CoZnSi2As2 (R3m)

CoZnSi2As2 was built from CoAgSi2As2 (R3m; itself made from NiSi2 by substitution) by replacing Ag by Zn.

Structure relaxed by PBEsol in the program VASP. Relaxed separately: the machine-learned potential MACE-MPA-0.

Computing times, on virtual CPUs of a shared server
Method | k-points | One run
PBEsol (VASP) | 12×12×12 | 3.2 min on 1 CPU
MACE-MPA-0 | n/a | under 1 s on 1 CPU
One run is the wall time to compute the 6-atom cell from scratch, at fixed geometry with those k-points, plus any analysis of its bands, orbitals and charges, which differs between methods.

A machine-learned potential finds that this structure, once disturbed, distorts and gains at least 52 meV per atom. The density of states is a broadened average over interpolated bands, and can be 20% or more from the value at the Fermi level itself. The properties listed below are for a state with no moment on Co.

The crystal is trigonal, R3m (No. 160, hexagonal axes), with a = 3.889 Å, c = 21.935 Å. Its sites are Si 3a (0, 0, 0.3692), 3a (0, 0, 0.8917); Co 3a (0, 0, 0.0001); As 3a (0, 0, 0.1098), 3a (0, 0, 0.6279); Zn 3a (0, 0, 0.5013).

Method | Formation energy (eV/atom) | Volume per atom (Å³) | Density of states at E_F (states/eV per atom)
PBEsol | 0.026 | 15.96 | 0.46
MACE-MPA-0 | 0.054 | 16.57 | n/a

It has no band gap in PBEsol.

At 0 K, MACE-MPA-0 finds a vibration that is very soft or unstable. In PBEsol it is unstable against its elements.